Relaxed structures: In3Ga2As5

Biaxial strain was applied to In3Ga2As5 in the (100) plane. Positive strain is tensile. Indices refer to the conventional cell of the ordered crystal (I-4m2). On the cubic axes of the simpler crystal in which Ga and In aren't told apart, (100) is of the type {110}. The atoms and the rest of the lattice relaxed, so that the only stress is the imposed one.

In3Ga2As5 (I-4m2), relaxed in optB88-vdW (CP2K):
{"group": "I-4m2", "cell": {"a": 4.273, "c": 30.265}, "sites": [["As", "2b", 0, 0, 0.5], ["As", "4e", 0, 0, 0.0913], ["As", "4e", 0, 0, 0.3028], ["Ga", "4f", 0, 0.5, 0.5459], ["In", "2d", 0, 0.5, 0.75], ["In", "4f", 0, 0.5, 0.1444]]}

In3Ga2As5 (I-4m2), -0.5% biaxial strain in the (100) plane, relaxed in PBE (VASP):
{"group": "Imm2", "cell": {"a": 4.229, "b": 4.264, "c": 29.984}, "sites": [["As", "2b", 0, 0.5, 0.1971], ["As", "2b", 0, 0.5, 0.4086], ["As", "2b", 0, 0.5, 0.5912], ["As", "2b", 0, 0.5, 0.8027], ["As", "2b", 0, 0.5, 0.9999], ["Ga", "2a", 0, 0, 0.5459], ["Ga", "2a", 0, 0, 0.9543], ["In", "2a", 0, 0, 0.1446], ["In", "2a", 0, 0, 0.3557], ["In", "2a", 0, 0, 0.7502]]}

In3Ga2As5 (I-4m2), -0.5% biaxial strain in the (100) plane, relaxed in optB88-vdW (CP2K):
{"group": "Imm2", "cell": {"a": 4.252, "b": 4.287, "c": 30.114}, "sites": [["As", "2a", 0, 0, 0.197], ["As", "2a", 0, 0, 0.4088], ["As", "2a", 0, 0, 0.5909], ["As", "2a", 0, 0, 0.8028], ["As", "2a", 0, 0, 0.9998], ["Ga", "2b", 0, 0.5, 0.5457], ["Ga", "2b", 0, 0.5, 0.9545], ["In", "2b", 0, 0.5, 0.1445], ["In", "2b", 0, 0.5, 0.3559], ["In", "2b", 0, 0.5, 0.7502]]}

In3Ga2As5 (I-4m2), -1% biaxial strain in the (100) plane, relaxed in PBE (VASP):
{"group": "Imm2", "cell": {"a": 4.208, "b": 4.278, "c": 29.834}, "sites": [["As", "2b", 0, 0.5, 0.1969], ["As", "2b", 0, 0.5, 0.4085], ["As", "2b", 0, 0.5, 0.591], ["As", "2b", 0, 0.5, 0.8025], ["As", "2b", 0, 0.5, 0.9998], ["Ga", "2a", 0, 0, 0.546], ["Ga", "2a", 0, 0, 0.9544], ["In", "2a", 0, 0, 0.1447], ["In", "2a", 0, 0, 0.3559], ["In", "2a", 0, 0, 0.7503]]}

In3Ga2As5 (I-4m2), -1% biaxial strain in the (100) plane, relaxed in optB88-vdW (CP2K):
{"group": "Imm2", "cell": {"a": 4.23, "b": 4.302, "c": 29.962}, "sites": [["As", "2a", 0, 0, 0.1969], ["As", "2a", 0, 0, 0.4087], ["As", "2a", 0, 0, 0.5908], ["As", "2a", 0, 0, 0.8027], ["As", "2a", 0, 0, 0.9997], ["Ga", "2b", 0, 0.5, 0.5458], ["Ga", "2b", 0, 0.5, 0.9546], ["In", "2b", 0, 0.5, 0.1446], ["In", "2b", 0, 0.5, 0.3561], ["In", "2b", 0, 0.5, 0.7504]]}

In3Ga2As5 (I-4m2), -1.5% biaxial strain in the (100) plane, relaxed in PBE (VASP):
{"group": "Imm2", "cell": {"a": 4.187, "b": 4.293, "c": 29.683}, "sites": [["As", "2b", 0, 0.5, 0.1967], ["As", "2b", 0, 0.5, 0.4084], ["As", "2b", 0, 0.5, 0.5908], ["As", "2b", 0, 0.5, 0.8024], ["As", "2b", 0, 0.5, 0.9997], ["Ga", "2a", 0, 0, 0.5461], ["Ga", "2a", 0, 0, 0.9545], ["In", "2a", 0, 0, 0.1448], ["In", "2a", 0, 0, 0.3561], ["In", "2a", 0, 0, 0.7504]]}

In3Ga2As5 (I-4m2), -1.5% biaxial strain in the (100) plane, relaxed in optB88-vdW (CP2K):
{"group": "Imm2", "cell": {"a": 4.209, "b": 4.317, "c": 29.811}, "sites": [["As", "2b", 0, 0.5, 0.1967], ["As", "2b", 0, 0.5, 0.4086], ["As", "2b", 0, 0.5, 0.5906], ["As", "2b", 0, 0.5, 0.8025], ["As", "2b", 0, 0.5, 0.9996], ["Ga", "2a", 0, 0, 0.5459], ["Ga", "2a", 0, 0, 0.9546], ["In", "2a", 0, 0, 0.1447], ["In", "2a", 0, 0, 0.3562], ["In", "2a", 0, 0, 0.7505]]}

In3Ga2As5 (I-4m2), -1.5% biaxial strain in the (100) plane, other dimensions held, relaxed in PBE (VASP):
{"group": "Imm2", "cell": {"a": 4.187, "b": 4.251, "c": 29.683}, "sites": [["As", "2a", 0, 0, 0.1969], ["As", "2a", 0, 0, 0.4086], ["As", "2a", 0, 0, 0.5909], ["As", "2a", 0, 0, 0.8026], ["As", "2a", 0, 0, 0.9998], ["Ga", "2b", 0, 0.5, 0.546], ["Ga", "2b", 0, 0.5, 0.9544], ["In", "2b", 0, 0.5, 0.1446], ["In", "2b", 0, 0.5, 0.3559], ["In", "2b", 0, 0.5, 0.7503]]}

In3Ga2As5 (I-4m2), -1.5% biaxial strain in the (100) plane, other dimensions held, relaxed in optB88-vdW (CP2K):
{"group": "Imm2", "cell": {"a": 4.209, "b": 4.273, "c": 29.811}, "sites": [["As", "2a", 0, 0, 0.1969], ["As", "2a", 0, 0, 0.4088], ["As", "2a", 0, 0, 0.5907], ["As", "2a", 0, 0, 0.8027], ["As", "2a", 0, 0, 0.9997], ["Ga", "2b", 0, 0.5, 0.5457], ["Ga", "2b", 0, 0.5, 0.9546], ["In", "2b", 0, 0.5, 0.1445], ["In", "2b", 0, 0.5, 0.3561], ["In", "2b", 0, 0.5, 0.7504]]}
